Trigonal TaMoSi2 from first principles

This crystal was modelled from TaMoC2 (P-3m1; itself made from TaN by substitution) by replacing C by Si.

PBEsol: plane-wave DFT, gave the structure
PET-OMAD-S: machine-learned potential, relaxed for itself

Computing times, on virtual CPUs of a shared Intel Xeon (Granite Rapids) server
Method | k-points | One run
PBEsol | 12×12×6 | 19 s on 1 CPU
r2SCAN | 12×12×6 | 13 s on 1 CPU
PET-OMAD-S | n/a | under 1 s on 1 CPU
One run is the wall time to compute the 4-atom cell from scratch, at fixed geometry with those k-points, plus any analysis of its bands, orbitals and charges, which differs between methods.

The cell's proportions changed by 31% as it relaxed. PBEsol: This metal's shear constants change too much with the k-mesh or smearing to give. The plasma energy is the unscreened one, from the bands' slopes on the Fermi surface, which was sampled on a fine grid of its own, and not on the k-mesh. It is not the plasmon's energy, which is shifted by transitions between bands. Among metals that have been measured, Drude fits to optical data mostly come within 10% of such values for simple and noble metals. They are up to about 40% lower for transition metals and their compounds, and lower still for strongly correlated ones. The mean over directions is a root mean square. Spin-orbit coupling can matter with Ta: in tests on metals with 5d elements, it lowered the plasma energy by 5% typically and 17% at most. The product ρλ of resistivity and mean free path follows from the Fermi surface alone, which was sampled on a fine grid of its own, and not on the k-mesh. It assumes one mean free path λ for all electrons, and gives neither ρ nor λ by itself. The smaller it is, the less resistivity a thin film's or wire's surfaces add. As a guide to real films it is rough: among metals that have been measured, fits to resistivity against thickness match it for some, and are larger for most, at times tenfold. The mean over directions is a harmonic one, and can be far from the value in any one direction: here the values in the basal plane and along c differ by a factor of up to 1.5. Spin-orbit coupling can matter with Ta: in tests on W and Pt, it raised ρλ by 10 to 25%.

data_TaMoSi2
_symmetry_space_group_name_H-M 'P-3m1'
_symmetry_Int_Tables_number 164
_cell_length_a 3.033
_cell_length_b 3.033
_cell_length_c 7.554
_cell_angle_alpha 90
_cell_angle_beta 90
_cell_angle_gamma 120
loop_
_atom_site_label
_atom_site_fract_x
_atom_site_fract_y
_atom_site_fract_z
Si1 0.3333 0.6667 0.2613
Mo1 0 0 0.5
Ta1 0 0 0

Property | Method and value
Formation energy (eV/atom) | PBEsol gives −0.350, PET-OMAD-S gives −0.354
Volume per atom (Å³) | PBEsol gives 15.05, PET-OMAD-S gives 15.20
Drude plasma energy (mean over directions), in eV | PBEsol gives 4.30
Resistivity times mean free path, ρλ (mean over directions), in 10⁻¹⁶ Ω m² | PBEsol gives 13.35

It has no band gap in PBEsol, and the states at the Fermi level are mainly Mo d and Ta d.

At 0 K, PBEsol finds no imaginary vibration at the zone centre, though r2SCAN in a DFT program finds it unstable against strain.